Relaxed structures: CdZnO2

A uniaxial stress strained CdZnO2 along [100]. Positive strain is tensile. Indices refer to the conventional cell of the ordered crystal (Pmc21). The atoms and the rest of the lattice relaxed, so that the only stress is the imposed one.

CdZnO2 (Pmc21), +0.5% uniaxial strain along [100], relaxed in PBE (VASP):
{"group": "Pmc2_1", "cell": {"a": 3.457, "b": 6.058, "c": 5.572}, "sites": [["Cd", "2a", 0, 0.3263, 0.9997], ["O", "2a", 0, 0.3153, 0.5952], ["O", "2b", 0.5, 0.14, 0.1432], ["Zn", "2b", 0.5, 0.1618, 0.5012]]}

CdZnO2 (Pmc21), +1% uniaxial strain along [100], relaxed in PBE (VASP):
{"group": "Pmc2_1", "cell": {"a": 3.474, "b": 6.045, "c": 5.564}, "sites": [["Cd", "2a", 0, 0.326, 0.0002], ["O", "2a", 0, 0.3144, 0.5949], ["O", "2b", 0.5, 0.1408, 0.1429], ["Zn", "2b", 0.5, 0.1621, 0.5014]]}

CdZnO2 (Pmc21), +1.5% uniaxial strain along [100], relaxed in PBE (VASP):
{"group": "Pmc2_1", "cell": {"a": 3.492, "b": 6.031, "c": 5.557}, "sites": [["Cd", "2a", 0, 0.3256, 0.0006], ["O", "2a", 0, 0.3136, 0.5946], ["O", "2b", 0.5, 0.1415, 0.1426], ["Zn", "2b", 0.5, 0.1624, 0.5017]]}

CdZnO2 (Pmc21), +1.5% uniaxial strain along [100], other dimensions held, relaxed in PBE (VASP):
{"group": "Pmc2_1", "cell": {"a": 3.492, "b": 6.071, "c": 5.579}, "sites": [["Cd", "2a", 0, 0.3263, 0.0007], ["O", "2a", 0, 0.314, 0.595], ["O", "2b", 0.5, 0.1412, 0.1424], ["Zn", "2b", 0.5, 0.1616, 0.5013]]}
